Triclinic Cs3KAg4O4 from first principles

This crystal was built from RbHO (Cmc21) by replacing Rb by K, then replacing 75% of the K by Cs in an ordered pattern, then replacing H by Ag.

The geometry is from r2SCAN (our DFT code, 500 eV cutoff). Single-point runs followed with G0W0@r2SCAN (VASP).

Computing times, on virtual CPUs of a shared AMD EPYC server
Method | k-points | One run
r2SCAN (our DFT code) | 4×4×4 | 3.6 min on 1 CPU
r2SCAN (our DFT code, second run) | 4×4×4 | 1.9 min on 1 CPU
HSE06 (VASP) | 2×2×2 | not given
HSE12s (our DFT code) | 2×2×2 | 73 s on 1 CPU
G0W0@r2SCAN (VASP) | 3×2×2 | not given
evGW@r2SCAN (VASP) | 2×2×2 | not given
One run is the wall time to compute the 12-atom cell from scratch, at fixed geometry with those k-points, plus any analysis of its bands, orbitals and charges, which differs between methods.

An atom moved by 1.5 Å as the cell relaxed, so its bonds may not be those that it was built with. The cell's proportions changed by 26% as it relaxed. The G0W0@r2SCAN k-mesh misses a band edge, which was reached by a step of 0.55 eV along the r2SCAN bands.

data_Cs3KAg4O4
_symmetry_space_group_name_H-M 'P1'
_symmetry_Int_Tables_number 1
_cell_length_a 6.296
_cell_length_b 7.838
_cell_length_c 7.845
_cell_angle_alpha 90.98
_cell_angle_beta 104.24
_cell_angle_gamma 111.44
loop_
_atom_site_label
_atom_site_fract_x
_atom_site_fract_y
_atom_site_fract_z
Ag1 0.003 0.5214 0.9599
Ag2 0.9955 0.038 0.48
Ag3 0.9884 0.2667 0.2049
Ag4 0.0042 0.7924 0.7323
O1 0.7297 0.3105 0.0163
O2 0.7335 0.8422 0.5622
O3 0.27 0.7362 0.9003
O4 0.2533 0.2326 0.3932
Cs1 0.412 0.4734 0.7263
Cs2 0.3981 0.9686 0.2369
K1 0.5978 0.0092 0.791
Cs3 0.6145 0.5331 0.2721

Property | r2SCAN | G0W0@r2SCAN
Band gap (eV) | 1.76 | 2.83
Formation energy (eV/atom) | −0.830 | n/a
Volume per atom (Å³) | 28.90 | n/a

In r2SCAN the gap is nearly direct; the valence edge is mainly Ag d and O p. evGW@r2SCAN tends to overestimate gaps. The self-consistent evGW@r2SCAN in the program VASP gives a band gap of 3.30 eV.

At 0 K, r2SCAN finds no imaginary vibration at the zone centre, though PBEsol in our DFT code finds a vibration that is very soft or unstable.